Tetragonal La4MnFe3Si4 from first principles

La4MnFe3Si4 was built from LaFeSi (P4/nmm) by replacing 25% of the Fe by Mn in an ordered pattern.

The geometry is from PBEsol (420 eV cutoff) under symmetry constraints. Values from the machine-learned potential PET-OMat-S follow a separate relaxation.

Computing times, on virtual CPUs of a shared Intel Xeon (Granite Rapids) server
Method | k-points | One run
PBEsol | 5×5×5 | 1.7 min on 4 CPUs
PET-OMat-S | n/a | under 1 s on 1 CPU
One run is the wall time to compute the 12-atom cell from scratch, at fixed geometry with those k-points, plus any analysis of its bands, orbitals and charges, which differs between methods.

The density of states is a broadened average over interpolated bands, and can be 20% or more from the value at the Fermi level itself. The formation energy's elemental references include antiferromagnetic fcc Mn. Bulk La4MnFe3Si4 was computed with parallel spins. At its relaxed geometry under PBEsol, the lower of two antiparallel starts ends within 15 meV per magnetic atom, so the true order is left open.

The crystal is tetragonal (I-42m). Its primitive cell in POSCAR format:
La4MnFe3Si4
1.0
0 -4.0479 4.0479
0 -4.0479 -4.0479
7.0713 4.0479 0
Si Mn Fe La
4 1 3 4
Direct
0.8262 0.8262 0.1606
0.3344 0.3344 0.1606
0.6656 0.1738 0.8394
0.1738 0.6656 0.8394
0 0 0
0.5 0.5 0
0 0.5 0
0.5 0 0
0.0925 0.0925 0.6861
0.5936 0.5936 0.6861
0.4064 0.9075 0.3139
0.9075 0.4064 0.3139

Property | PBEsol | PET-OMat-S
Formation energy (eV/atom) | −0.593 | −0.560
Spin moment per atom (μB) | 0.18 | n/a
Volume per atom (Å³) | 19.31 | 20.45
Bulk modulus (GPa) | n/a | 65
Density of states within 0.4 eV of E_F (states/eV per atom) | 0.92 | n/a

It has no band gap in PBEsol, and the states at the Fermi level are mainly La d and Fe d. r2SCAN in a DFT program has no result, as it didn't converge within the allowed steps.

At 0 K, PET-OMat-S finds no imaginary vibration in a supercell of 48 atoms. Its PBEsol energy of mixing from LaFeSi and LaMnSi in the P4/nmm structure is +7 meV/atom.